Relaxed structures: Mo3Si

In Mo3Si, a fraction x of the Mo atoms was replaced by W. Every composition used one cell of 8 atoms with 6 of these sites, and the atoms and the lattice relaxed.

Mo3Si (Pm-3n), relaxed in AM05 (VASP):
{"group": "Pm-3n", "cell": {"a": 4.856}, "sites": [["Mo", "6c", 0, 0.5, 0.25], ["Si", "2a", 0, 0, 0]]}

Mo3Si (Pm-3n), relaxed in r2SCAN-L (VASP):
{"group": "Pm-3n", "cell": {"a": 4.901}, "sites": [["Mo", "6c", 0, 0.5, 0.25], ["Si", "2a", 0, 0, 0]]}

Mo3Si (Pm-3n), relaxed in MS2 (VASP):
{"group": "Pm-3n", "cell": {"a": 4.882}, "sites": [["Mo", "6c", 0, 0.5, 0.25], ["Si", "2a", 0, 0, 0]]}

Mo5WSi2 (P-4m2), relaxed in PBEsol (our DFT code):
{"group": "P-4m2", "cell": {"a": 4.858, "c": 4.887}, "sites": [["Mo", "1d", 0, 0, 0.5], ["Mo", "4k", 0.2501, 0.5, 0.751], ["Si", "2g", 0, 0.5, 0.2515], ["W", "1a", 0, 0, 0]]}

Mo5WSi2 (P-4m2), relaxed in r2SCAN-L (VASP):
{"group": "P-4m2", "cell": {"a": 4.895, "c": 4.929}, "sites": [["Mo", "1d", 0, 0, 0.5], ["Mo", "4k", 0.2502, 0.5, 0.7511], ["Si", "2g", 0, 0.5, 0.2513], ["W", "1a", 0, 0, 0]]}

Mo5WSi2 (P-4m2), relaxed in MS2 (VASP):
{"group": "P-4m2", "cell": {"a": 4.877, "c": 4.892}, "sites": [["Mo", "1d", 0, 0, 0.5], ["Mo", "4k", 0.2499, 0.5, 0.7513], ["Si", "2g", 0, 0.5, 0.2511], ["W", "1a", 0, 0, 0]]}

Mo5WSi2 (P-4m2), relaxed in HSE06 (our DFT code):
{"group": "P-4m2", "cell": {"a": 4.857, "c": 4.887}, "sites": [["Mo", "1d", 0, 0, 0.5], ["Mo", "4k", 0.2501, 0.5, 0.7513], ["Si", "2g", 0, 0.5, 0.252], ["W", "1a", 0, 0, 0]]}

Mo3W3Si2 (R32), relaxed in r2SCAN (our DFT code):
{"group": "R32", "cell": {"a": 6.928, "c": 8.484}, "sites": [["Mo", "9d", 0, 0.749, 0], ["Si", "6c", 0, 0, 0.2484], ["W", "9e", 0, 0.2488, 0.5]]}

Mo3W3Si2 (R32), relaxed in PBEsol (our DFT code):
{"group": "R32", "cell": {"a": 6.902, "c": 8.452}, "sites": [["Mo", "9d", 0, 0.7491, 0], ["Si", "6c", 0, 0, 0.2482], ["W", "9e", 0, 0.2489, 0.5]]}

Mo3W3Si2 (R32), relaxed in AM05 (VASP):
{"group": "R32", "cell": {"a": 6.894, "c": 8.442}, "sites": [["Mo", "9d", 0, 0.7491, 0], ["Si", "6c", 0, 0, 0.2483], ["W", "9e", 0, 0.2489, 0.5]]}

Mo3W3Si2 (R32), relaxed in r2SCAN-L (VASP):
{"group": "R32", "cell": {"a": 6.954, "c": 8.515}, "sites": [["Mo", "9d", 0, 0.749, 0], ["Si", "6c", 0, 0, 0.2483], ["W", "9e", 0, 0.2487, 0.5]]}

Mo3W3Si2 (R32), relaxed in MS2 (VASP):
{"group": "R32", "cell": {"a": 6.905, "c": 8.456}, "sites": [["Mo", "9d", 0, 0.7489, 0], ["Si", "6c", 0, 0, 0.2486], ["W", "9e", 0, 0.2486, 0.5]]}

Mo3W3Si2 (R32), relaxed in HSE06 (our DFT code):
{"group": "R32", "cell": {"a": 6.903, "c": 8.455}, "sites": [["Mo", "9d", 0, 0.7488, 0], ["Si", "6c", 0, 0, 0.2478], ["W", "9e", 0, 0.2486, 0.5]]}

Mo3W3Si2 (R32), relaxed in WC (SIESTA):
{"group": "R32", "cell": {"a": 6.933, "c": 8.489}, "sites": [["Mo", "9d", 0, 0.7491, 0], ["Si", "6c", 0, 0, 0.2483], ["W", "9e", 0, 0.2489, 0.5]]}

MoW5Si2 (P-4m2), relaxed in PBEsol (our DFT code):
{"group": "P-4m2", "cell": {"a": 4.904, "c": 4.871}, "sites": [["Mo", "1b", 0.5, 0.5, 0], ["Si", "2g", 0, 0.5, 0.248], ["W", "1c", 0.5, 0.5, 0.5], ["W", "4j", 0, 0.25, 0.749]]}

MoW5Si2 (P-4m2), relaxed in r2SCAN-L (VASP):
{"group": "P-4m2", "cell": {"a": 4.94, "c": 4.903}, "sites": [["Mo", "1b", 0.5, 0.5, 0], ["Si", "2g", 0, 0.5, 0.2479], ["W", "1c", 0.5, 0.5, 0.5], ["W", "4j", 0, 0.2501, 0.7488]]}

MoW5Si2 (P-4m2), relaxed in MS2 (VASP):
{"group": "P-4m2", "cell": {"a": 4.88, "c": 4.877}, "sites": [["Mo", "1b", 0.5, 0.5, 0], ["Si", "2g", 0, 0.5, 0.2484], ["W", "1c", 0.5, 0.5, 0.5], ["W", "4j", 0, 0.2499, 0.7488]]}

MoW5Si2 (P-4m2), relaxed in HSE06 (our DFT code):
{"group": "P-4m2", "cell": {"a": 4.908, "c": 4.873}, "sites": [["Mo", "1b", 0.5, 0.5, 0], ["Si", "2g", 0, 0.5, 0.2476], ["W", "1c", 0.5, 0.5, 0.5], ["W", "4j", 0, 0.2501, 0.7488]]}

W3Si (Pm-3n), relaxed in AM05 (VASP):
{"group": "Pm-3n", "cell": {"a": 4.894}, "sites": [["Si", "2a", 0, 0, 0], ["W", "6c", 0, 0.5, 0.25]]}

W3Si (Pm-3n), relaxed in r2SCAN-L (VASP):
{"group": "Pm-3n", "cell": {"a": 4.933}, "sites": [["Si", "2a", 0, 0, 0], ["W", "6c", 0, 0.5, 0.25]]}

W3Si (Pm-3n), relaxed in MS2 (VASP):
{"group": "Pm-3n", "cell": {"a": 4.877}, "sites": [["Si", "2a", 0, 0, 0], ["W", "6c", 0, 0.5, 0.25]]}

W3Si (Pm-3n), relaxed in WC (SIESTA):
{"group": "Pm-3n", "cell": {"a": 4.921}, "sites": [["Si", "2a", 0, 0, 0], ["W", "6c", 0, 0.5, 0.25]]}
